Relaxed structures: MoN

In MoN, one Mo atom in 36 (site 1 of 2) was replaced by Zr or Hf. All runs used one cell of 72 atoms, in which the atoms and the lattice relaxed.

Zr substituting for Mo (site 1 of 2) in MoN (P63/mmc), 1 in 36, relaxed in r2SCAN:
{"group": "P-3m1", "cell": {"a": 8.552, "c": 11.415}, "sites": [["Mo", "1b", 0, 0, 0.5], ["Mo", "2c", 0, 0, 0.2512], ["Mo", "2d", "1/3", "2/3", 0.2501], ["Mo", "2d", "1/3", "2/3", 0.4998], ["Mo", "2d", "1/3", "2/3", 0.7491], ["Mo", "2d", "1/3", "2/3", 0.9989], ["Mo", "6g", 0, 0.3377, 0], ["Mo", "6h", 0, 0.3336, 0.5], ["Mo", "12j", 0.0001, 0.3337, 0.7492], ["N", "6i", 0.1112, 0.5556, 0.1317], ["N", "6i", 0.1113, 0.2227, 0.3707], ["N", "6i", 0.1113, 0.5557, 0.3702], ["N", "6i", 0.113, 0.226, 0.1323], ["N", "6i", 0.2224, 0.4447, 0.6298], ["N", "6i", 0.2228, 0.4456, 0.8699], ["Zr", "1a", 0, 0, 0]]}

Zr substituting for Mo (site 1 of 2) in MoN (P63/mmc), 1 in 36, relaxed in PBEsol:
{"group": "P-3m1", "cell": {"a": 8.51, "c": 11.322}, "sites": [["Mo", "1b", 0, 0, 0.5], ["Mo", "2c", 0, 0, 0.2511], ["Mo", "2d", "1/3", "2/3", 0.25], ["Mo", "2d", "1/3", "2/3", 0.4996], ["Mo", "2d", "1/3", "2/3", 0.7491], ["Mo", "2d", "1/3", "2/3", 0.999], ["Mo", "6g", 0, 0.3372, 0], ["Mo", "6h", 0, 0.3336, 0.5], ["Mo", "12j", 0.0001, 0.3337, 0.7492], ["N", "6i", 0.1112, 0.5556, 0.1304], ["N", "6i", 0.1113, 0.2226, 0.3715], ["N", "6i", 0.1114, 0.5557, 0.3711], ["N", "6i", 0.1133, 0.2265, 0.1317], ["N", "6i", 0.2224, 0.4447, 0.6289], ["N", "6i", 0.2227, 0.4454, 0.8709], ["Zr", "1a", 0, 0, 0]]}

Zr substituting for Mo (site 1 of 2) in MoN (P63/mmc), 1 in 36, relaxed in r2SCAN+SOC:
{"group": "P-3m1", "cell": {"a": 8.553, "c": 11.414}, "sites": [["Mo", "1b", 0, 0, 0.5], ["Mo", "2c", 0, 0, 0.2512], ["Mo", "2d", "1/3", "2/3", 0.2501], ["Mo", "2d", "1/3", "2/3", 0.4998], ["Mo", "2d", "1/3", "2/3", 0.7491], ["Mo", "2d", "1/3", "2/3", 0.9989], ["Mo", "6g", 0, 0.3379, 0], ["Mo", "6h", 0, 0.3336, 0.5], ["Mo", "12j", 0.0001, 0.3337, 0.7492], ["N", "6i", 0.1112, 0.5556, 0.1317], ["N", "6i", 0.1113, 0.2226, 0.3708], ["N", "6i", 0.1113, 0.5557, 0.3703], ["N", "6i", 0.113, 0.2261, 0.1323], ["N", "6i", 0.2224, 0.4447, 0.6297], ["N", "6i", 0.2228, 0.4456, 0.8699], ["Zr", "1a", 0, 0, 0]]}

Zr substituting for Mo (site 1 of 2) in MoN (P63/mmc), 1 in 36, relaxed in HSE06:
{"group": "P-3m1", "cell": {"a": 8.488, "c": 11.334}, "sites": [["Mo", "1b", 0, 0, 0.5], ["Mo", "2c", 0, 0, 0.2511], ["Mo", "2d", "1/3", "2/3", 0.2504], ["Mo", "2d", "1/3", "2/3", 0.5002], ["Mo", "2d", "1/3", "2/3", 0.7493], ["Mo", "2d", "1/3", "2/3", 0.9991], ["Mo", "6g", 0, 0.3373, 0], ["Mo", "6h", 0, 0.3334, 0.5], ["Mo", "12j", 0, 0.3337, 0.7492], ["N", "6i", 0.1112, 0.5556, 0.1323], ["N", "6i", 0.1113, 0.5556, 0.3698], ["N", "6i", 0.1114, 0.2227, 0.3701], ["N", "6i", 0.113, 0.226, 0.1327], ["N", "6i", 0.2224, 0.4448, 0.6303], ["N", "6i", 0.2228, 0.4455, 0.8694], ["Zr", "1a", 0, 0, 0]]}

Hf substituting for Mo (site 1 of 2) in MoN (P63/mmc), 1 in 36, relaxed in r2SCAN:
{"group": "P-3m1", "cell": {"a": 8.55, "c": 11.41}, "sites": [["Hf", "1a", 0, 0, 0], ["Mo", "1b", 0, 0, 0.5], ["Mo", "2c", 0, 0, 0.2509], ["Mo", "2d", "1/3", "2/3", 0.2502], ["Mo", "2d", "1/3", "2/3", 0.4999], ["Mo", "2d", "1/3", "2/3", 0.7492], ["Mo", "2d", "1/3", "2/3", 0.999], ["Mo", "6g", 0, 0.3375, 0], ["Mo", "6h", 0, 0.3336, 0.5], ["Mo", "12j", 0.0001, 0.3335, 0.7494], ["N", "6i", 0.1112, 0.5556, 0.1317], ["N", "6i", 0.1112, 0.5556, 0.3702], ["N", "6i", 0.1113, 0.2226, 0.3705], ["N", "6i", 0.1122, 0.2245, 0.1311], ["N", "6i", 0.2224, 0.4447, 0.6298], ["N", "6i", 0.2228, 0.4456, 0.87]]}

Hf substituting for Mo (site 1 of 2) in MoN (P63/mmc), 1 in 36, relaxed in PBEsol:
{"group": "P-3m1", "cell": {"a": 8.508, "c": 11.319}, "sites": [["Hf", "1a", 0, 0, 0], ["Mo", "1b", 0, 0, 0.5], ["Mo", "2c", 0, 0, 0.251], ["Mo", "2d", "1/3", "2/3", 0.25], ["Mo", "2d", "1/3", "2/3", 0.4996], ["Mo", "2d", "1/3", "2/3", 0.7491], ["Mo", "2d", "1/3", "2/3", 0.999], ["Mo", "6g", 0, 0.3371, 0], ["Mo", "6h", 0, 0.3336, 0.5], ["Mo", "12j", 0.0001, 0.3336, 0.7494], ["N", "6i", 0.1111, 0.5556, 0.1305], ["N", "6i", 0.1113, 0.2226, 0.3714], ["N", "6i", 0.1113, 0.5556, 0.3711], ["N", "6i", 0.1125, 0.2251, 0.1307], ["N", "6i", 0.2224, 0.4447, 0.6289], ["N", "6i", 0.2227, 0.4455, 0.8709]]}

Hf substituting for Mo (site 1 of 2) in MoN (P63/mmc), 1 in 36, relaxed in r2SCAN+SOC:
{"group": "P-3m1", "cell": {"a": 8.55, "c": 11.409}, "sites": [["Hf", "1a", 0, 0, 0], ["Mo", "1b", 0, 0, 0.5], ["Mo", "2c", 0, 0, 0.251], ["Mo", "2d", "1/3", "2/3", 0.2501], ["Mo", "2d", "1/3", "2/3", 0.4999], ["Mo", "2d", "1/3", "2/3", 0.7491], ["Mo", "2d", "1/3", "2/3", 0.9989], ["Mo", "6g", 0, 0.3377, 0], ["Mo", "6h", 0, 0.3336, 0.5], ["Mo", "12j", 0.0002, 0.3335, 0.7494], ["N", "6i", 0.1112, 0.5556, 0.1317], ["N", "6i", 0.1112, 0.5556, 0.3703], ["N", "6i", 0.1113, 0.2226, 0.3706], ["N", "6i", 0.1122, 0.2244, 0.131], ["N", "6i", 0.2224, 0.4447, 0.6297], ["N", "6i", 0.2228, 0.4456, 0.87]]}

Hf substituting for Mo (site 1 of 2) in MoN (P63/mmc), 1 in 36, relaxed in HSE06:
{"group": "P-3m1", "cell": {"a": 8.487, "c": 11.332}, "sites": [["Hf", "1a", 0, 0, 0], ["Mo", "1b", 0, 0, 0.5], ["Mo", "2c", 0, 0, 0.251], ["Mo", "2d", "1/3", "2/3", 0.2504], ["Mo", "2d", "1/3", "2/3", 0.5002], ["Mo", "2d", "1/3", "2/3", 0.7494], ["Mo", "2d", "1/3", "2/3", 0.9991], ["Mo", "6g", 0, 0.3373, 0], ["Mo", "6h", 0, 0.3334, 0.5], ["Mo", "12j", 0.0001, 0.3336, 0.7493], ["N", "6i", 0.1112, 0.5556, 0.1324], ["N", "6i", 0.1112, 0.5556, 0.3697], ["N", "6i", 0.1113, 0.2227, 0.3701], ["N", "6i", 0.1125, 0.2249, 0.1319], ["N", "6i", 0.2224, 0.4448, 0.6303], ["N", "6i", 0.2228, 0.4456, 0.8695]]}
